Trigonal TaWMoN3 from first principles

The starting structure is that of WN (P-6m2), with 1/3 of the W replaced by Mo and 1/3 of the W replaced by Ta in one ordered arrangement.

Method
PBE: plane-wave DFT (VASP), gave the structure
PET-MAD-S 1.6: machine-learned potential, relaxed for itself

Computing times, on virtual CPUs of a shared server
Method | k-points | One run
PBE (VASP) | 15×15×4 | 1.7 min on 1 CPU
r2SCAN (VASP) | 15×15×4 | 4.4 min on 1 CPU
PET-MAD-S 1.6 | n/a | under 1 s on 1 CPU
One run is the wall time to compute the 6-atom cell from scratch, at fixed geometry with those k-points, plus any analysis of its bands, orbitals and charges, which differs between methods.

The density of states is a broadened average over interpolated bands, and can be 20% or more from the value at the Fermi level itself. The k-mesh alone can make changes of about 3% in the density of states, so its trend here is hardly resolved.

Structure
Trigonal, P3m1 (No. 156), with a = 2.907 Å, c = 8.632 Å
N 1a (0, 0, 0.005), 1a (0, 0, 0.330), 1a (0, 0, 0.666)
Mo 1b (1/3, 2/3, 0.835)
Ta 1b (1/3, 2/3, 0.501)
W 1b (1/3, 2/3, 0.164)

Properties
Method | Formation energy (eV/atom) | Volume per atom (Å³) | Bulk modulus (GPa) | Density of states at E_F (states/eV per atom)
PBE | −0.501 | 10.53 | n/a | 0.50
PET-MAD-S 1.6 | −0.633 | 10.35 | 286 | n/a

It has no band gap in PBE, and the states at the Fermi level are mainly Mo d and W d.

Stability
At 0 K, PET-MAD-S 1.6 finds no imaginary vibration in a supercell of 24 atoms.